Computed properties of Ta2Nb2As4SbP3 (Cm)

This crystal was built from TaNbAs2P2 (Cm; itself made from NbAs2 by substitution) by replacing 25% of the P by Sb in an ordered pattern.

Method
VASP relaxed the cell in PBEsol, with PBE PAW potentials (P, As, Nb_sv, Sb, Ta_pv), a 450 eV cutoff, Gaussian smearing of 0.1 eV. A copy was also relaxed with the machine-learned potential PET-OMat-S.

Computing times, on virtual CPUs of a shared server
Method | k-points | One run
PBEsol (VASP) | 11×11×3 | 4.3 min on 8 CPUs
PET-OMat-S | n/a | under 1 s on 1 CPU
One run is the wall time to compute the 12-atom cell from scratch, at fixed geometry with those k-points, plus any analysis of its bands, orbitals and charges, which differs between methods.

The formation energy's elemental references include orthorhombic P.

Structure
The crystal is monoclinic (Cm). Its primitive cell in extended XYZ format, in Å:
12
Lattice="0.5817 -1.6745 4.5985 0.5817 1.6745 4.5985 -13.654 0 -0.071" pbc="T T T"
Sb -9.722 0 5.765
P -7.268 0 1.278
P -12.68 0 3.13
P -2.795 0 3.474
As -8.925 0 8.152
As -3.426 0 1.197
As -0.087 0 5.907
As -5.007 0 7.768
Nb -12.404 0 0.402
Nb -7.514 0 4.001
Ta -4.783 0 5.106
Ta -0.333 0 8.576

Properties
Formation energy (eV/atom): PBEsol gives −0.567, PET-OMat-S gives −0.456
Volume per atom (Å³): PBEsol gives 17.51, PET-OMat-S gives 18.25
Bulk modulus (GPa): PET-OMat-S gives 121

It has no band gap in PBEsol.

Stability
At 0 K, PET-OMat-S finds no imaginary vibration in a supercell of 48 atoms. Its PBEsol energy of mixing from TaNbAs2P2 and TaNbAs2Sb2 in the Cm structure is +15 meV/atom.